Relaxed structures: TiNbGe4

One point defect at a time was put into TiNbGe4: Nb vacancy; C interstitial. The perfect cell has 30 atoms. Its lattice was held, and the atoms relaxed.

A neutral Nb vacancy in TiNbGe4 (Amm2), 30-atom cell, relaxed in PBE:
29
Lattice="-3.7474 7.4174 0 3.7478 1.8546 -7.1995 -3.7478 -1.8546 -7.1995" pbc="T T T"
Nb -1.894 3.717 -12.87
Ge -1.875 1.837 -10.762
Ge -3.732 3.703 -10.766
Ge 0 3.709 -10.773
Ge -1.875 5.59 -10.836
Ge -3.719 7.42 -10.834
Ti -3.748 1.854 -8.726
Ti 0.009 1.857 -8.72
Ti -3.711 5.568 -8.723
Ti -0.008 5.561 -8.72
Ge -1.866 -0.023 -8.108
Ge -5.629 3.731 -8.108
Ge -1.896 3.692 -8.149
Ge 1.896 3.725 -8.149
Ge -1.874 7.417 -8.043
Ge 0 3.709 -6.396
Ge -3.683 -0.088 -6.296
Ge -3.812 3.797 -6.296
Ge -3.829 7.295 -6.274
Ge 0.082 7.54 -6.274
Nb -1.853 1.846 -5.671
Nb 1.881 1.861 -5.673
Nb -1.88 5.557 -5.673
Ge -1.873 -0.027 -3.636
Ge -0.015 1.86 -3.566
Ge -1.872 3.726 -3.562
Ge -3.776 5.56 -3.635
Ge -1.874 7.417 -3.563
Ti -0.037 -0.005 -1.524

A neutral C interstitial in TiNbGe4 (Amm2), 30-atom cell, relaxed in PBE:
31
Lattice="-3.7474 7.4174 0 3.7478 1.8546 -7.1995 -3.7478 -1.8546 -7.1995" pbc="T T T"
Nb -1.891 3.699 -12.899
Ge 0 3.709 -11.004
Ge -3.759 7.393 -10.872
Ge -1.905 1.807 -10.83
Ge -3.735 3.731 -10.817
Ge -1.874 5.595 -10.827
C 0 3.709 -9.035
Ti -0.043 1.665 -8.804
Ti -3.748 1.854 -8.776
Ti -3.704 5.549 -8.764
Ti 0.043 5.753 -8.804
Ge -1.925 -0.056 -8.216
Ge -5.571 3.764 -8.216
Ge -1.874 7.417 -8.223
Ge -1.814 3.706 -8.124
Ge 1.814 3.712 -8.124
Ge -3.716 -0.006 -6.364
Ge -3.779 3.715 -6.364
Ge -3.756 7.409 -6.434
Ge 0.009 7.425 -6.434
Ge 0 3.709 -6.164
Nb 1.873 1.84 -5.75
Nb -1.857 1.864 -5.7
Nb -5.621 5.563 -5.709
Nb -1.873 5.577 -5.75
Ge -3.736 5.587 -3.673
Ge -1.874 -0.032 -3.627
Ge -0.013 1.832 -3.618
Ge -1.842 3.756 -3.63
Ge -1.874 7.417 -3.637
Ti -0.043 0.014 -1.565
